Relaxed structures: TaNb2C3

In TaNb2C3, every Nb atom was replaced by Ti, V or Zr. Each began in the structure of TaNb2C3, and the atoms and the lattice relaxed within its symmetry.

TaTi2C3 (P4/nmm), relaxed in PBEsol:
{"group": "P4/nmm", "origin": 2, "cell": {"a": 3.084, "c": 13.002}, "sites": [["C", "2c", 0.25, 0.25, 0.2536], ["C", "2c", 0.25, 0.25, 0.5822], ["C", "2c", 0.25, 0.25, 0.9142], ["Ta", "2c", 0.25, 0.25, 0.0895], ["Ti", "2c", 0.25, 0.25, 0.4188], ["Ti", "2c", 0.25, 0.25, 0.743]]}

TaTi2C3 (P4/nmm), relaxed in r2SCAN:
{"group": "P4/nmm", "origin": 2, "cell": {"a": 3.104, "c": 13.093}, "sites": [["C", "2c", 0.25, 0.25, 0.2532], ["C", "2c", 0.25, 0.25, 0.5822], ["C", "2c", 0.25, 0.25, 0.9143], ["Ta", "2c", 0.25, 0.25, 0.0902], ["Ti", "2c", 0.25, 0.25, 0.419], ["Ti", "2c", 0.25, 0.25, 0.7423]]}

TaV2C3 (P4/nmm), relaxed in r2SCAN:
{"group": "P4/nmm", "origin": 2, "cell": {"a": 3.032, "c": 12.777}, "sites": [["C", "2c", 0.25, 0.25, 0.2606], ["C", "2c", 0.25, 0.25, 0.5801], ["C", "2c", 0.25, 0.25, 0.912], ["Ta", "2c", 0.25, 0.25, 0.0934], ["V", "2c", 0.25, 0.25, 0.419], ["V", "2c", 0.25, 0.25, 0.738]]}

TaZr2C3 (P4/nmm), relaxed in PBEsol:
{"group": "P4/nmm", "origin": 2, "cell": {"a": 3.246, "c": 13.756}, "sites": [["C", "2c", 0.25, 0.25, 0.241], ["C", "2c", 0.25, 0.25, 0.5854], ["C", "2c", 0.25, 0.25, 0.9214], ["Ta", "2c", 0.25, 0.25, 0.0824], ["Zr", "2c", 0.25, 0.25, 0.4153], ["Zr", "2c", 0.25, 0.25, 0.7538]]}

TaZr2C3 (P4/nmm), relaxed in r2SCAN:
{"group": "P4/nmm", "origin": 2, "cell": {"a": 3.272, "c": 13.854}, "sites": [["C", "2c", 0.25, 0.25, 0.2402], ["C", "2c", 0.25, 0.25, 0.5855], ["C", "2c", 0.25, 0.25, 0.9218], ["Ta", "2c", 0.25, 0.25, 0.0823], ["Zr", "2c", 0.25, 0.25, 0.4153], ["Zr", "2c", 0.25, 0.25, 0.7541]]}

TaV2C3 (P4/nmm), held on the lattice of TaNb2C3, relaxed in PBEsol:
{"group": "P4/nmm", "origin": 2, "cell": {"a": 3.141, "c": 13.367}, "sites": [["C", "2c", 0.25, 0.25, 0.2633], ["C", "2c", 0.25, 0.25, 0.5789], ["C", "2c", 0.25, 0.25, 0.9073], ["Ta", "2c", 0.25, 0.25, 0.1028], ["V", "2c", 0.25, 0.25, 0.4195], ["V", "2c", 0.25, 0.25, 0.7321]]}

TaV2C3 (P4/nmm), held on the lattice of TaNb2C3, relaxed in r2SCAN:
{"group": "P4/nmm", "origin": 2, "cell": {"a": 3.161, "c": 13.459}, "sites": [["C", "2c", 0.25, 0.25, 0.2656], ["C", "2c", 0.25, 0.25, 0.5777], ["C", "2c", 0.25, 0.25, 0.9028], ["Ta", "2c", 0.25, 0.25, 0.1089], ["V", "2c", 0.25, 0.25, 0.4217], ["V", "2c", 0.25, 0.25, 0.7274]]}
